Relaxed structures: Sr2Au3Ag4

A uniaxial stress strained Sr2Au3Ag4 along [001]. Positive strain is tensile. Indices refer to the conventional cell of the ordered crystal (Fmmm). The atoms and the rest of the lattice relaxed, so that the only stress is the imposed one.

Sr2Au3Ag4 (Fmmm), unstable to distortion according to a learned potential, relaxed in r2SCAN:
{"group": "Fmmm", "cell": {"a": 5.558, "b": 9.718, "c": 14.472}, "sites": [["Ag", "16m", 0, 0.1674, 0.1726], ["Au", "4a", 0, 0, 0], ["Au", "8e", 0.25, 0.25, 0], ["Sr", "8i", 0, 0, 0.3687]]}

Sr2Au3Ag4 (Fmmm), unstable to distortion according to a learned potential, relaxed in HISS:
{"group": "Fmmm", "cell": {"a": 5.572, "b": 9.794, "c": 14.638}, "sites": [["Ag", "16m", 0, 0.1693, 0.1713], ["Au", "4a", 0, 0, 0], ["Au", "8e", 0.25, 0.25, 0], ["Sr", "8i", 0, 0, 0.3694]]}

Sr2Au3Ag4 (Fmmm), -1.5% uniaxial strain along [001], relaxed in r2SCAN:
{"group": "Fmmm", "cell": {"a": 5.572, "b": 9.785, "c": 14.257}, "sites": [["Ag", "16m", 0, 0.1671, 0.1724], ["Au", "4a", 0, 0, 0], ["Au", "8e", 0.25, 0.25, 0], ["Sr", "8i", 0, 0, 0.3683]]}

Sr2Au3Ag4 (Fmmm), -1.5% uniaxial strain along [001], relaxed in PBEsol:
{"group": "Fmmm", "cell": {"a": 5.512, "b": 9.682, "c": 14.025}, "sites": [["Ag", "16m", 0, 0.1672, 0.1721], ["Au", "4a", 0, 0, 0], ["Au", "8e", 0.25, 0.25, 0], ["Sr", "8i", 0, 0, 0.3681]]}

Sr2Au3Ag4 (Fmmm), -1.5% uniaxial strain along [001], relaxed in HSE06:
{"group": "Fmmm", "cell": {"a": 5.597, "b": 9.845, "c": 14.401}, "sites": [["Ag", "16m", 0, 0.1682, 0.1716], ["Au", "4a", 0, 0, 0], ["Au", "8e", 0.25, 0.25, 0], ["Sr", "8i", 0, 0, 0.3688]]}

Sr2Au3Ag4 (Fmmm), -0.75% uniaxial strain along [001], relaxed in r2SCAN:
{"group": "Fmmm", "cell": {"a": 5.565, "b": 9.75, "c": 14.365}, "sites": [["Ag", "16m", 0, 0.1673, 0.1725], ["Au", "4a", 0, 0, 0], ["Au", "8e", 0.25, 0.25, 0], ["Sr", "8i", 0, 0, 0.3685]]}

Sr2Au3Ag4 (Fmmm), -0.75% uniaxial strain along [001], relaxed in PBEsol:
{"group": "Fmmm", "cell": {"a": 5.505, "b": 9.655, "c": 14.132}, "sites": [["Ag", "16m", 0, 0.1676, 0.1721], ["Au", "4a", 0, 0, 0], ["Au", "8e", 0.25, 0.25, 0], ["Sr", "8i", 0, 0, 0.3682]]}

Sr2Au3Ag4 (Fmmm), -0.75% uniaxial strain along [001], relaxed in HSE06:
{"group": "Fmmm", "cell": {"a": 5.588, "b": 9.819, "c": 14.51}, "sites": [["Ag", "16m", 0, 0.1685, 0.1716], ["Au", "4a", 0, 0, 0], ["Au", "8e", 0.25, 0.25, 0], ["Sr", "8i", 0, 0, 0.369]]}

Sr2Au3Ag4 (Fmmm), +0.75% uniaxial strain along [001], relaxed in r2SCAN:
{"group": "Fmmm", "cell": {"a": 5.551, "b": 9.688, "c": 14.582}, "sites": [["Ag", "16m", 0, 0.1674, 0.1727], ["Au", "4a", 0, 0, 0], ["Au", "8e", 0.25, 0.25, 0], ["Sr", "8i", 0, 0, 0.3689]]}

Sr2Au3Ag4 (Fmmm), +0.75% uniaxial strain along [001], relaxed in PBEsol:
{"group": "Fmmm", "cell": {"a": 5.489, "b": 9.607, "c": 14.346}, "sites": [["Ag", "16m", 0, 0.1682, 0.172], ["Au", "4a", 0, 0, 0], ["Au", "8e", 0.25, 0.25, 0], ["Sr", "8i", 0, 0, 0.3685]]}

Sr2Au3Ag4 (Fmmm), +0.75% uniaxial strain along [001], relaxed in HSE06:
{"group": "Fmmm", "cell": {"a": 5.571, "b": 9.769, "c": 14.73}, "sites": [["Ag", "16m", 0, 0.1691, 0.1716], ["Au", "4a", 0, 0, 0], ["Au", "8e", 0.25, 0.25, 0], ["Sr", "8i", 0, 0, 0.3695]]}

Sr2Au3Ag4 (Fmmm), +1.5% uniaxial strain along [001], relaxed in r2SCAN:
{"group": "Fmmm", "cell": {"a": 5.544, "b": 9.66, "c": 14.691}, "sites": [["Ag", "16m", 0, 0.1674, 0.1729], ["Au", "4a", 0, 0, 0], ["Au", "8e", 0.25, 0.25, 0], ["Sr", "8i", 0, 0, 0.3692]]}

Sr2Au3Ag4 (Fmmm), +1.5% uniaxial strain along [001], relaxed in PBEsol:
{"group": "Fmmm", "cell": {"a": 5.48, "b": 9.586, "c": 14.452}, "sites": [["Ag", "16m", 0, 0.1685, 0.172], ["Au", "4a", 0, 0, 0], ["Au", "8e", 0.25, 0.25, 0], ["Sr", "8i", 0, 0, 0.3687]]}

Sr2Au3Ag4 (Fmmm), +1.5% uniaxial strain along [001], relaxed in HISS:
{"group": "Fmmm", "cell": {"a": 5.554, "b": 9.75, "c": 14.861}, "sites": [["Ag", "16m", 0, 0.17, 0.1714], ["Au", "4a", 0, 0, 0], ["Au", "8e", 0.25, 0.25, 0], ["Sr", "8i", 0, 0, 0.37]]}

Sr2Au3Ag4 (Fmmm), +1.5% uniaxial strain along [001], relaxed in HSE06:
{"group": "Fmmm", "cell": {"a": 5.562, "b": 9.747, "c": 14.839}, "sites": [["Ag", "16m", 0, 0.1694, 0.1717], ["Au", "4a", 0, 0, 0], ["Au", "8e", 0.25, 0.25, 0], ["Sr", "8i", 0, 0, 0.3698]]}

Sr2Au3Ag4 (Fmmm), +1.5% uniaxial strain along [001], other dimensions held, relaxed in r2SCAN:
{"group": "Fmmm", "cell": {"a": 5.558, "b": 9.718, "c": 14.691}, "sites": [["Ag", "16m", 0, 0.1682, 0.1725], ["Au", "4a", 0, 0, 0], ["Au", "8e", 0.25, 0.25, 0], ["Sr", "8i", 0, 0, 0.369]]}

Sr2Au3Ag4 (Fmmm), +1.5% uniaxial strain along [001], other dimensions held, relaxed in PBEsol:
{"group": "Fmmm", "cell": {"a": 5.497, "b": 9.63, "c": 14.452}, "sites": [["Ag", "16m", 0, 0.1691, 0.1717], ["Au", "4a", 0, 0, 0], ["Au", "8e", 0.25, 0.25, 0], ["Sr", "8i", 0, 0, 0.3685]]}

Sr2Au3Ag4 (Fmmm), +1.5% uniaxial strain along [001], other dimensions held, relaxed in HSE06:
{"group": "Fmmm", "cell": {"a": 5.579, "b": 9.794, "c": 14.839}, "sites": [["Ag", "16m", 0, 0.17, 0.1714], ["Au", "4a", 0, 0, 0], ["Au", "8e", 0.25, 0.25, 0], ["Sr", "8i", 0, 0, 0.3697]]}
